Relaxed structures: Ge3Si2C

The amount of Al in Ge3Si2C was varied, by putting it in place of one Ge atom (site 2 of 3) in cells of 24 and 12 atoms. In each cell the atoms and the lattice relaxed.

Al substituting for Ge (site 2 of 3) in Ge3Si2C (P3m1), 8.33% Al, relaxed in PBEsol (GPAW):
{"group": "P3m1", "cell": {"a": 7.38, "c": 9.264}, "sites": [["Al", "1a", 0, 0, 0.5112], ["C", "1c", "2/3", "1/3", 0.0694], ["C", "3d", 0.1688, 0.3376, 0.0749], ["Ge", "1a", 0, 0, 0.7719], ["Ge", "1b", "1/3", "2/3", 0.1431], ["Ge", "3d", 0.0012, 0.5006, 0.7635], ["Ge", "3d", 0.3362, 0.1681, 0.1386], ["Ge", "3d", 0.5017, 0.0034, 0.4995], ["Si", "1b", "1/3", "2/3", 0.4035], ["Si", "1c", "2/3", "1/3", 0.8657], ["Si", "3d", 0.167, 0.3339, 0.8712], ["Si", "3d", 0.3293, 0.1647, 0.3973]]}

Al substituting for Ge (site 2 of 3) in Ge3Si2C (P3m1), 16.7% Al, relaxed in PBEsol (GPAW):
12
Lattice="0 -3.1668 1.8283 0 3.1668 1.8283 -18.805 0 0" pbc="T T T"
Ge -16.549 0 0
Ge -14.123 0 0
Ge -7.272 0 0
Al -4.803 0 0
Si -13.183 -1.056 1.828
Ge -10.773 -1.056 1.828
Si -3.619 -1.056 1.828
Ge -1.226 -1.056 1.828
Si -17.523 1.056 1.828
C -10.175 1.056 1.828
Si -8.281 1.056 1.828
C -0.602 1.056 1.828
